Relaxed structures: Pt2Ru3

Biaxial strain was applied to Pt2Ru3 in the (001) plane. Positive strain is tensile. The atoms and the rest of the lattice relaxed, so that the only stress is the imposed one.

Pt2Ru3 (I4/mmm), -0.8% biaxial strain in the (001) plane, relaxed in PBE (VASP):
{"group": "I4/mmm", "cell": {"a": 2.698, "c": 19.754}, "sites": [["Pt", "4e", 0, 0, 0.1952], ["Ru", "2a", 0, 0, 0], ["Ru", "4e", 0, 0, 0.4047]]}

Pt2Ru3 (I4/mmm), +0.8% biaxial strain in the (001) plane, relaxed in PBE (VASP):
{"group": "I4/mmm", "cell": {"a": 2.741, "c": 19.457}, "sites": [["Pt", "4e", 0, 0, 0.1953], ["Ru", "2a", 0, 0, 0], ["Ru", "4e", 0, 0, 0.4045]]}

Pt2Ru3 (I4/mmm), +1.6% biaxial strain in the (001) plane, relaxed in PBE (VASP):
{"group": "I4/mmm", "cell": {"a": 2.763, "c": 19.307}, "sites": [["Pt", "4e", 0, 0, 0.1954], ["Ru", "2a", 0, 0, 0], ["Ru", "4e", 0, 0, 0.4044]]}

Pt2Ru3 (I4/mmm), +1.6% biaxial strain in the (001) plane, other dimensions held, relaxed in PBE (VASP):
{"group": "I4/mmm", "cell": {"a": 2.763, "c": 19.606}, "sites": [["Pt", "4e", 0, 0, 0.195], ["Ru", "2a", 0, 0, 0], ["Ru", "4e", 0, 0, 0.4047]]}
